Crystal record: GaN4 (C2/m)

GaN4 was derived from FeN4 (P-1) by replacing Fe by Ru, then replacing Ru by Ga.

How was it computed?
The geometry is from r2SCAN (our DFT code, 500 eV cutoff) under symmetry constraints. Values from the hybrid HSE06 (our DFT code), PBEsol (our DFT code) and the machine-learned potential PET-OMat-S follow a separate relaxation.

Computing times, on virtual CPUs of a shared AMD EPYC server
Method | k-points | One run
r2SCAN (our DFT code) | 13×11×10 | 93 s on 1 CPU
r2SCAN (VASP) | 13×11×10 | not given
PBEsol (our DFT code) | 13×11×10 | 61 s on 1 CPU
MS1 (VASP) | 13×11×10 | not given
r2SCAN+D3(BJ) (our DFT code) | 13×11×10 | 65 s on 1 CPU
HSE06 (our DFT code) | 11×9×8 | 76 s on 2 CPUs
RPA@PBEsol (VASP) | n/a | not given
PET-OMat-S | n/a | under 1 s on 1 CPU
One run is the wall time to compute the 5-atom cell from scratch, at fixed geometry with those k-points, plus any analysis of its bands, orbitals and charges, which differs between methods. The RPA's time for a cell covers about twenty starts of its program, on the primitive cell and several k-meshes, which count as one run.

The cell's proportions changed by 45% as it relaxed. A machine-learned potential finds that this structure, once disturbed, distorts and gains at least 195 meV per atom. HSE06 tends to make a metal's bands too wide and its moments too large, so a GGA is often nearer to measurement. The density of states is a broadened average over interpolated bands, and can be 20% or more from the value at the Fermi level itself.

Where are the atoms?
The crystal is monoclinic (C2/m). Its primitive cell in POSCAR format:
GaN4
1.0
3.037 -0.0243 -0.4827
-1.4563 3.7741 0.4433
-0.8921 -0.8932 4.2279
N Ga
4 1
Direct
0.4209 0.5057 0.336
0.5791 0.4943 0.664
0.5201 0.8056 0.2346
0.4799 0.1944 0.7654
0 0 0

What is known of its stability?
At 0 K, PBEsol finds no imaginary vibration at the zone centre, though PET-OMat-S finds it unstable, with imaginary vibration in a supercell of 80 atoms (down to 229i cm⁻¹). In r2SCAN it is unstable against its elements. The RPA's numerical error is about 5 meV per atom in a crystal with a clear gap and 15 in one without (40 in a magnetic metal), or at times three times that, so it doesn't resolve smaller differences. In RPA@PBEsol (VASP), at the r2SCAN geometry and so with some strain energy, this crystal's formation energy from the elements is 0.829 eV/atom.

What does the calculation predict?
Property | r2SCAN | HSE06 | PBEsol | PET-OMat-S
Formation energy (eV/atom) | 0.573 | 0.768 | 0.443 | 0.514
Volume per atom (Å³) | 9.45 | 9.47 | 9.40 | 9.84
Bulk modulus (GPa) | n/a | 145 | 136 | 101
Density of states at E_F (states/eV per atom) | 0.29 | 0.25 | 0.30 | n/a
Shear modulus (GPa) | n/a | 62 | n/a | 54
Debye temperature from elasticity (K) | n/a | 590 | n/a | 549

It has no band gap in r2SCAN, and the states at the Fermi level are mainly N p. It has none in HSE06 either. In VASP, r2SCAN gives a formation energy of 0.520 eV/atom.